Relaxed structures: CoSi2

Films of CoSi2 with (111) faces were cut to different thicknesses. Each has the bulk's composition, and bare surfaces. The in-plane lattice was held at the bulk's, and all atoms relaxed.

The (111) surface of CoSi2 (Fm-3m), 6.1 Å film, relaxed in PBEsol (GPAW):
6
Lattice="3.7664 0 0 -1.8832 3.2618 0 0 0 17.6011" pbc="T T F"
Si 0 0 6.58
Co 1.883 1.087 7.251
Si 0 2.175 8.049
Si 1.883 1.087 9.552
Co 0 2.175 10.35
Si 0 0 11.022

The (111) surface of CoSi2 (Fm-3m), 9.2 Å film, relaxed in PBEsol (GPAW):
9
Lattice="3.7664 0 0 -1.8832 3.2618 0 0 0 20.6685" pbc="T T F"
Si 0 0 6.563
Co 1.883 1.087 7.224
Si 0 2.175 8.026
Si 1.883 1.087 9.531
Co 0 2.175 10.334
Si 0 0 11.138
Si 0 2.175 12.643
Co 0 0 13.445
Si 1.883 1.087 14.105

The (111) surface of CoSi2 (Fm-3m), 12.3 Å film, relaxed in PBEsol (GPAW):
12
Lattice="3.7664 0 0 -1.8832 3.2618 0 0 0 23.7359" pbc="T T F"
Si 0 0 6.62
Co 1.883 1.087 7.278
Si 0 2.175 8.039
Si 1.883 1.087 9.571
Co 0 2.175 10.348
Si 0 0 11.078
Si 0 2.175 12.658
Co 0 0 13.388
Si 1.883 1.087 14.165
Si 0 0 15.697
Co 1.883 1.087 16.458
Si 0 2.175 17.116

The (111) surface of CoSi2 (Fm-3m), 15.3 Å film, relaxed in PBEsol (GPAW):
15
Lattice="3.7664 0 0 -1.8832 3.2618 0 0 0 26.8033" pbc="T T F"
Si 0 0 6.58
Co 1.883 1.087 7.243
Si 0 2.175 8.032
Si 1.883 1.087 9.541
Co 0 2.175 10.336
Si 0 0 11.09
Si 0 2.175 12.643
Co 0 0 13.402
Si 1.883 1.087 14.16
Si 0 0 15.713
Co 1.883 1.087 16.467
Si 0 2.175 17.262
Si 1.883 1.087 18.772
Co 0 2.175 19.561
Si 0 0 20.223
